Orthorhombic Fe3Al3N4Cl4 from first principles

Fe3Al3N4Cl4 was built from Fe3Ga3N4Cl4 (Imm2; itself made from Fe3O4 by substitution) by replacing Ga by Al.

PBEsol: plane-wave DFT (VASP), gave the structure
MACE-MPA-0: machine-learned potential, relaxed for itself
PBE: plane-wave DFT (GPAW), at the PBEsol geometry

Computing times, on virtual CPUs of a shared server
Method | k-points | One run
PBEsol (VASP) | 6×6×6 | not given
PBE (GPAW) | 6×6×6 | 5.8 min on 8 CPUs
TPSS (VASP) | 6×6×6 | not given
MACE-MPA-0 | n/a | under 1 s on 1 CPU
One run is the wall time to compute the 14-atom cell from scratch, at fixed geometry with those k-points, plus any analysis of its bands, orbitals and charges, which differs between methods.

The spins were started parallel, and another order may lie lower.

The crystal is orthorhombic (Imm2). Its primitive cell in fractional coordinates:
a, b, c = 6.538, 6.538, 6.538 Å; α, β, γ = 121.35°, 121.97°, 87.15°
N 0.34 0.1256 0.2144
N 0.3588 0.6212 0.2624
N 0.9112 0.1256 0.7856
N 0.3588 0.0964 0.7376
Cl 0.3602 0.614 0.7462
Cl 0.8696 0.1114 0.2418
Cl 0.8678 0.614 0.2538
Cl 0.8696 0.6278 0.7582
Fe 0.6156 0.93 0.6856
Fe 0.6885 0.1885 0.5
Fe 0.2444 0.93 0.3144
Al 0.4371 0.4371 0
Al 0.1642 0.9611 0.7969
Al 0.1642 0.3673 0.2031

Property | Method and value
Formation energy (eV/atom) | PBEsol gives −0.626, MACE-MPA-0 gives −0.578
Spin moment per atom (μB) | PBEsol gives 0.83, PBE gives 0.83
Volume per atom (Å³) | PBEsol gives 13.74, MACE-MPA-0 gives 14.30
Bulk modulus (GPa) | MACE-MPA-0 gives 91

It has no band gap in PBEsol, and the states at the Fermi level are mainly Fe d. Local-orbital LDA in the program CP2K has no result, as it didn't converge within the allowed steps.

At 0 K, MACE-MPA-0 finds no imaginary vibration at the zone centre.